Relaxed structures: BaPt3Cu2

A uniaxial stress strained BaPt3Cu2 along [0001]. Positive strain is tensile. Indices refer to the conventional cell of the ordered crystal (P6/mmm). The atoms and the rest of the lattice relaxed, so that the only stress is the imposed one.

BaPt3Cu2 (P6/mmm), relaxed in PBEsol (Quantum ESPRESSO):
{"group": "P6/mmm", "cell": {"a": 5.457, "c": 4.089}, "sites": [["Ba", "1a", 0, 0, 0], ["Cu", "2c", "1/3", "2/3", 0], ["Pt", "3g", 0, 0.5, 0.5]]}

BaPt3Cu2 (P6/mmm), relaxed in LDA (our DFT code):
{"group": "P6/mmm", "cell": {"a": 5.418, "c": 4.043}, "sites": [["Ba", "1a", 0, 0, 0], ["Cu", "2c", "1/3", "2/3", 0], ["Pt", "3g", 0, 0.5, 0.5]]}

BaPt3Cu2 (P6/mmm), relaxed in r2SCAN+SOC (our DFT code):
{"group": "P6/mmm", "cell": {"a": 5.51, "c": 4.104}, "sites": [["Ba", "1a", 0, 0, 0], ["Cu", "2c", "1/3", "2/3", 0], ["Pt", "3g", 0, 0.5, 0.5]]}

BaPt3Cu2 (P6/mmm), relaxed in HSE06 (our DFT code):
{"group": "P6/mmm", "cell": {"a": 5.503, "c": 4.154}, "sites": [["Ba", "1a", 0, 0, 0], ["Cu", "2c", "1/3", "2/3", 0], ["Pt", "3g", 0, 0.5, 0.5]]}

BaPt3Cu2 (P6/mmm), -2.4% uniaxial strain along [0001], relaxed in r2SCAN (our DFT code):
{"group": "P6/mmm", "cell": {"a": 5.562, "c": 4.006}, "sites": [["Ba", "1a", 0, 0, 0], ["Cu", "2c", "1/3", "2/3", 0], ["Pt", "3g", 0, 0.5, 0.5]]}

BaPt3Cu2 (P6/mmm), -2.4% uniaxial strain along [0001], relaxed in PBEsol (Quantum ESPRESSO):
{"group": "P6/mmm", "cell": {"a": 5.502, "c": 3.991}, "sites": [["Ba", "1a", 0, 0, 0], ["Cu", "2c", "1/3", "2/3", 0], ["Pt", "3g", 0, 0.5, 0.5]]}

BaPt3Cu2 (P6/mmm), -2.4% uniaxial strain along [0001], relaxed in LDA (our DFT code):
{"group": "P6/mmm", "cell": {"a": 5.462, "c": 3.945}, "sites": [["Ba", "1a", 0, 0, 0], ["Cu", "2c", "1/3", "2/3", 0], ["Pt", "3g", 0, 0.5, 0.5]]}

BaPt3Cu2 (P6/mmm), -2.4% uniaxial strain along [0001], relaxed in r2SCAN+SOC (our DFT code):
{"group": "P6/mmm", "cell": {"a": 5.555, "c": 4.005}, "sites": [["Ba", "1a", 0, 0, 0], ["Cu", "2c", "1/3", "2/3", 0], ["Pt", "3g", 0, 0.5, 0.5]]}

BaPt3Cu2 (P6/mmm), -2.4% uniaxial strain along [0001], relaxed in HSE06 (our DFT code):
{"group": "P6/mmm", "cell": {"a": 5.542, "c": 4.055}, "sites": [["Ba", "1a", 0, 0, 0], ["Cu", "2c", "1/3", "2/3", 0], ["Pt", "3g", 0, 0.5, 0.5]]}

BaPt3Cu2 (P6/mmm), -1.2% uniaxial strain along [0001], relaxed in r2SCAN (our DFT code):
{"group": "P6/mmm", "cell": {"a": 5.538, "c": 4.055}, "sites": [["Ba", "1a", 0, 0, 0], ["Cu", "2c", "1/3", "2/3", 0], ["Pt", "3g", 0, 0.5, 0.5]]}

BaPt3Cu2 (P6/mmm), -1.2% uniaxial strain along [0001], relaxed in PBEsol (Quantum ESPRESSO):
{"group": "P6/mmm", "cell": {"a": 5.478, "c": 4.04}, "sites": [["Ba", "1a", 0, 0, 0], ["Cu", "2c", "1/3", "2/3", 0], ["Pt", "3g", 0, 0.5, 0.5]]}

BaPt3Cu2 (P6/mmm), -1.2% uniaxial strain along [0001], relaxed in LDA (our DFT code):
{"group": "P6/mmm", "cell": {"a": 5.439, "c": 3.994}, "sites": [["Ba", "1a", 0, 0, 0], ["Cu", "2c", "1/3", "2/3", 0], ["Pt", "3g", 0, 0.5, 0.5]]}

BaPt3Cu2 (P6/mmm), -1.2% uniaxial strain along [0001], relaxed in r2SCAN+SOC (our DFT code):
{"group": "P6/mmm", "cell": {"a": 5.531, "c": 4.055}, "sites": [["Ba", "1a", 0, 0, 0], ["Cu", "2c", "1/3", "2/3", 0], ["Pt", "3g", 0, 0.5, 0.5]]}

BaPt3Cu2 (P6/mmm), -1.2% uniaxial strain along [0001], relaxed in HSE06 (our DFT code):
{"group": "P6/mmm", "cell": {"a": 5.521, "c": 4.105}, "sites": [["Ba", "1a", 0, 0, 0], ["Cu", "2c", "1/3", "2/3", 0], ["Pt", "3g", 0, 0.5, 0.5]]}

BaPt3Cu2 (P6/mmm), +1.2% uniaxial strain along [0001], relaxed in r2SCAN (our DFT code):
{"group": "P6/mmm", "cell": {"a": 5.498, "c": 4.154}, "sites": [["Ba", "1a", 0, 0, 0], ["Cu", "2c", "1/3", "2/3", 0], ["Pt", "3g", 0, 0.5, 0.5]]}

BaPt3Cu2 (P6/mmm), +1.2% uniaxial strain along [0001], relaxed in PBEsol (Quantum ESPRESSO):
{"group": "P6/mmm", "cell": {"a": 5.438, "c": 4.138}, "sites": [["Ba", "1a", 0, 0, 0], ["Cu", "2c", "1/3", "2/3", 0], ["Pt", "3g", 0, 0.5, 0.5]]}

BaPt3Cu2 (P6/mmm), +1.2% uniaxial strain along [0001], relaxed in LDA (our DFT code):
{"group": "P6/mmm", "cell": {"a": 5.399, "c": 4.091}, "sites": [["Ba", "1a", 0, 0, 0], ["Cu", "2c", "1/3", "2/3", 0], ["Pt", "3g", 0, 0.5, 0.5]]}

BaPt3Cu2 (P6/mmm), +1.2% uniaxial strain along [0001], relaxed in r2SCAN+SOC (our DFT code):
{"group": "P6/mmm", "cell": {"a": 5.491, "c": 4.153}, "sites": [["Ba", "1a", 0, 0, 0], ["Cu", "2c", "1/3", "2/3", 0], ["Pt", "3g", 0, 0.5, 0.5]]}

BaPt3Cu2 (P6/mmm), +1.2% uniaxial strain along [0001], relaxed in HSE06 (our DFT code):
{"group": "P6/mmm", "cell": {"a": 5.486, "c": 4.204}, "sites": [["Ba", "1a", 0, 0, 0], ["Cu", "2c", "1/3", "2/3", 0], ["Pt", "3g", 0, 0.5, 0.5]]}

BaPt3Cu2 (P6/mmm), +2.4% uniaxial strain along [0001], relaxed in r2SCAN (our DFT code):
{"group": "P6/mmm", "cell": {"a": 5.481, "c": 4.203}, "sites": [["Ba", "1a", 0, 0, 0], ["Cu", "2c", "1/3", "2/3", 0], ["Pt", "3g", 0, 0.5, 0.5]]}

BaPt3Cu2 (P6/mmm), +2.4% uniaxial strain along [0001], relaxed in PBEsol (Quantum ESPRESSO):
{"group": "P6/mmm", "cell": {"a": 5.422, "c": 4.187}, "sites": [["Ba", "1a", 0, 0, 0], ["Cu", "2c", "1/3", "2/3", 0], ["Pt", "3g", 0, 0.5, 0.5]]}

BaPt3Cu2 (P6/mmm), +2.4% uniaxial strain along [0001], relaxed in LDA (our DFT code):
{"group": "P6/mmm", "cell": {"a": 5.381, "c": 4.14}, "sites": [["Ba", "1a", 0, 0, 0], ["Cu", "2c", "1/3", "2/3", 0], ["Pt", "3g", 0, 0.5, 0.5]]}

BaPt3Cu2 (P6/mmm), +2.4% uniaxial strain along [0001], relaxed in r2SCAN+SOC (our DFT code):
{"group": "P6/mmm", "cell": {"a": 5.473, "c": 4.202}, "sites": [["Ba", "1a", 0, 0, 0], ["Cu", "2c", "1/3", "2/3", 0], ["Pt", "3g", 0, 0.5, 0.5]]}

BaPt3Cu2 (P6/mmm), +2.4% uniaxial strain along [0001], relaxed in HSE06 (our DFT code):
{"group": "P6/mmm", "cell": {"a": 5.471, "c": 4.254}, "sites": [["Ba", "1a", 0, 0, 0], ["Cu", "2c", "1/3", "2/3", 0], ["Pt", "3g", 0, 0.5, 0.5]]}

BaPt3Cu2 (P6/mmm), +2.4% uniaxial strain along [0001], other dimensions held, relaxed in r2SCAN (our DFT code):
{"group": "P6/mmm", "cell": {"a": 5.517, "c": 4.203}, "sites": [["Ba", "1a", 0, 0, 0], ["Cu", "2c", "1/3", "2/3", 0], ["Pt", "3g", 0, 0.5, 0.5]]}

BaPt3Cu2 (P6/mmm), +2.4% uniaxial strain along [0001], other dimensions held, relaxed in PBEsol (Quantum ESPRESSO):
{"group": "P6/mmm", "cell": {"a": 5.457, "c": 4.187}, "sites": [["Ba", "1a", 0, 0, 0], ["Cu", "2c", "1/3", "2/3", 0], ["Pt", "3g", 0, 0.5, 0.5]]}

BaPt3Cu2 (P6/mmm), +2.4% uniaxial strain along [0001], other dimensions held, relaxed in LDA (our DFT code):
{"group": "P6/mmm", "cell": {"a": 5.418, "c": 4.14}, "sites": [["Ba", "1a", 0, 0, 0], ["Cu", "2c", "1/3", "2/3", 0], ["Pt", "3g", 0, 0.5, 0.5]]}

BaPt3Cu2 (P6/mmm), +2.4% uniaxial strain along [0001], other dimensions held, relaxed in r2SCAN+SOC (our DFT code):
{"group": "P6/mmm", "cell": {"a": 5.51, "c": 4.202}, "sites": [["Ba", "1a", 0, 0, 0], ["Cu", "2c", "1/3", "2/3", 0], ["Pt", "3g", 0, 0.5, 0.5]]}

BaPt3Cu2 (P6/mmm), +2.4% uniaxial strain along [0001], other dimensions held, relaxed in HSE06 (our DFT code):
{"group": "P6/mmm", "cell": {"a": 5.503, "c": 4.254}, "sites": [["Ba", "1a", 0, 0, 0], ["Cu", "2c", "1/3", "2/3", 0], ["Pt", "3g", 0, 0.5, 0.5]]}
